Triclinic AcAg2BSe3S from first principles

AcAg2BSe3S was built from AcAg2BS4 (I222) by replacing 75% of the S by Se in an ordered pattern.

How was it computed?
The geometry is from r2SCAN (our DFT code, 590 eV cutoff). Single-point runs followed with the hybrid DD-PBE0 (our DFT code). Values from PBEsol (our DFT code) follow a separate relaxation.

Computing times, on virtual CPUs of a shared AMD EPYC server
Method | k-points | One run
r2SCAN (our DFT code) | 6×6×6 | 4.7 min on 2 CPUs
r2SCAN (VASP) | 6×6×6 | not given
PBEsol (our DFT code) | 6×6×6 | 4 min on 1 CPU
rSCAN (VASP) | 6×6×6 | not given
HSE06 (our DFT code) | 6×6×6 | 3.1 min on 12 CPUs
DD-PBE0 (our DFT code) | 3×3×3 | 94 s on 2 CPUs
One run is the wall time to compute the 8-atom cell from scratch, at fixed geometry with those k-points, plus any analysis of its bands, orbitals and charges, which differs between methods. One run of DD-PBE0 (our DFT code) leaves out the run for its permittivity.

Spin-orbit coupling is left out of the properties listed below, though the crystal holds Ac. The formation energy's elemental references include the S8 molecule. DD-PBE0 is a dielectric-dependent global hybrid on PBE, whose share of exact exchange is 1/ε∞. By the cell's electronic permittivity in r2SCAN, 1/ε∞ is 12.9%.

Where are the atoms?
The crystal is triclinic (P1). Its primitive cell in extended XYZ format, in Å:
8
Lattice="-3.399 3.8129 -3.4654 3.448 3.8311 3.4379 3.3598 -3.7884 -3.3993" pbc="T T T"
B 3.478 3.783 -0.038
Se 1.245 1.122 -2.252
Se 2.216 4.952 -1.212
Se 2.2 2.713 1.218
S 1.135 -1.141 -4.583
Ag 3.319 -2.144 -3.452
Ag 3.436 2.325 -3.371
Ac -0.011 3.846 -3.43

What does the calculation predict?
Band gap (eV): r2SCAN gives 0.61, DD-PBE0 gives 1.00, PBEsol gives 0.09
Formation energy (eV/atom): r2SCAN gives −0.902, PBEsol gives −0.757
Volume per atom (Å³): r2SCAN gives 22.32, PBEsol gives 21.37
Bulk modulus (GPa): PBEsol gives 68

In r2SCAN the gap is direct; the valence edge is mainly Se p and Ag d. VdW-DF2 in the program VASP disagrees on the volume per atom, giving 24.81 Å³. The machine-learned potential SevenNet-0 disagrees on the bulk modulus, giving 49 GPa.

What is known of its stability?
At 0 K, PBEsol finds no imaginary vibration at the zone centre. The hybrid HSE06 in our DFT code relaxes the crystal into a higher symmetry, or very nearly so. Its r2SCAN energy of mixing from AcAg2BS4 and AcAg2BSe4 in the I222 structure is +3 meV/atom.